Relaxed structures: NaBeSb

One point defect at a time was put into strained NaBeSb: Sb-on-Be antisite; Sb vacancy. The perfect cell has 24 atoms. Its lattice was held, and the atoms relaxed.

NaBeSb (P63/mmc), under -1.6% of biaxial strain in the (0001) plane, relaxed in PBEsol (VASP):
{"group": "P6_3/mmc", "cell": {"a": 4.074, "c": 9.24}, "sites": [["Be", "2c", "1/3", "2/3", 0.25], ["Na", "2a", 0, 0, 0], ["Sb", "2d", "1/3", "2/3", 0.75]]}

NaBeSb (P63/mmc), under -1.6% of biaxial strain in the (0001) plane, relaxed in r2SCAN+D4 (VASP):
{"group": "P6_3/mmc", "cell": {"a": 4.074, "c": 9.221}, "sites": [["Be", "2c", "1/3", "2/3", 0.25], ["Na", "2a", 0, 0, 0], ["Sb", "2d", "1/3", "2/3", 0.75]]}

A neutral Sb-on-Be antisite in NaBeSb (P63/mmc), under -1.6% of biaxial strain in the (0001) plane, 24-atom cell, relaxed in PBEsol (VASP):
{"group": "P3m1", "cell": {"a": 8.148, "c": 9.24}, "sites": [["Be", "1c", "2/3", "1/3", 0.255], ["Be", "3d", 0.1657, 0.3314, 0.2514], ["Be", "3d", 0.5021, 0.0043, 0.7583], ["Na", "1b", "1/3", "2/3", 0.4656], ["Na", "1b", "1/3", "2/3", 0.9931], ["Na", "3d", 0.338, 0.169, 0.4936], ["Na", "3d", 0.3579, 0.179, 0.0148], ["Sb", "1a", 0, 0, 0.2577], ["Sb", "1a", 0, 0, 0.8343], ["Sb", "1c", "2/3", "1/3", 0.7544], ["Sb", "3d", 0.0003, 0.5001, 0.2461], ["Sb", "3d", 0.1811, 0.3623, 0.7131]]}

A neutral Sb vacancy in NaBeSb (P63/mmc), under -1.6% of biaxial strain in the (0001) plane, 24-atom cell, spin-polarized, relaxed in PBEsol (VASP):
{"group": "P-6m2", "cell": {"a": 8.148, "c": 9.24}, "sites": [["Be", "1a", 0, 0, 0], ["Be", "1d", "1/3", "2/3", 0.5], ["Be", "3j", 0.0005, 0.5003, 0], ["Be", "3k", 0.3288, 0.1644, 0.5], ["Na", "2i", "2/3", "1/3", 0.249], ["Na", "6n", 0.1635, 0.3271, 0.2524], ["Sb", "1c", "1/3", "2/3", 0], ["Sb", "3j", 0.3331, 0.1665, 0], ["Sb", "3k", 0.0017, 0.5009, 0.5]]}

A neutral Sb vacancy in NaBeSb (P63/mmc), under -1.6% of biaxial strain in the (0001) plane, 24-atom cell, spin-polarized, relaxed in r2SCAN+D4 (VASP):
{"group": "P-6m2", "cell": {"a": 8.148, "c": 9.221}, "sites": [["Be", "1a", 0, 0, 0], ["Be", "1d", "1/3", "2/3", 0.5], ["Be", "3j", 0.0005, 0.5003, 0], ["Be", "3k", 0.3281, 0.164, 0.5], ["Na", "2i", "2/3", "1/3", 0.2499], ["Na", "6n", 0.1635, 0.3271, 0.2508], ["Sb", "1c", "1/3", "2/3", 0], ["Sb", "3j", 0.3334, 0.1667, 0], ["Sb", "3k", 0.0021, 0.5011, 0.5]]}
